Crystal record: Cs2PtBi2 (Cmcm)

Cs2PtBi2 was built from Cs2PdBi2 (Cmcm) by replacing Pd by Pt.

Structure relaxed by HSE06 in the program VASP. Also run on that structure: revTPSS (VASP). Relaxed separately: r2SCAN (VASP) and the machine-learned potential PET-OMat-S.

Computing times, on virtual CPUs of a shared AMD EPYC server
Method | k-points | One run
HSE06 (VASP) | 2×2×2 | not given
r2SCAN (VASP) | 4×4×4 | not given
revTPSS (VASP) | 4×4×4 | not given
TASK (GPAW) | 4×4×4 | 11 min on 8 CPUs
r2SCANh (VASP) | 2×2×2 | not given
PET-OMat-S | n/a | under 1 s on 1 CPU
One run is the wall time to compute the 10-atom cell from scratch, at fixed geometry with those k-points, plus any analysis of its bands, orbitals and charges, which differs between methods. Semilocal runs correct the energies, forces and stresses of HSE06 (VASP) for a coarse k-mesh, and a single run's time leaves them out.

A machine-learned potential finds that this structure, once disturbed, distorts and gains at least 11 meV per atom. Spin-orbit coupling is left out of the properties listed below, though the crystal holds Bi and Pt. The HSE06 k-mesh is coarse, which can put its gap about 0.1 eV off.

data_Cs2PtBi2
_symmetry_space_group_name_H-M 'Cmcm'
_symmetry_Int_Tables_number 63
_cell_length_a 7.846
_cell_length_b 15.093
_cell_length_c 7.188
_cell_angle_alpha 90
_cell_angle_beta 90
_cell_angle_gamma 90
loop_
_atom_site_label
_atom_site_fract_x
_atom_site_fract_y
_atom_site_fract_z
Pt1 0 0 0
Cs1 0 0.1932 0.75
Cs2 0 0.3933 0.25
Bi1 0.1881 0.0971 0.25

Property | Method and value
Band gap (eV) | HSE06 gives 0.96, r2SCAN gives 0.70, revTPSS gives 0.52
Formation energy (eV/atom) | HSE06 gives −0.482, r2SCAN gives −0.489, PET-OMat-S gives −0.344
Volume per atom (Å³) | HSE06 gives 42.56, r2SCAN gives 42.00, PET-OMat-S gives 43.66
Bulk modulus (GPa) | PET-OMat-S gives 14
Harmonic-mean electron mass (m_e) | r2SCAN gives 0.270

TASK in the program GPAW disagrees on the band gap, giving 1.27 eV. Local-orbital PBEsol in the program SIESTA disagrees on the band gap, giving 0.22 eV.

At 0 K, PET-OMat-S finds a vibration that is very soft or unstable.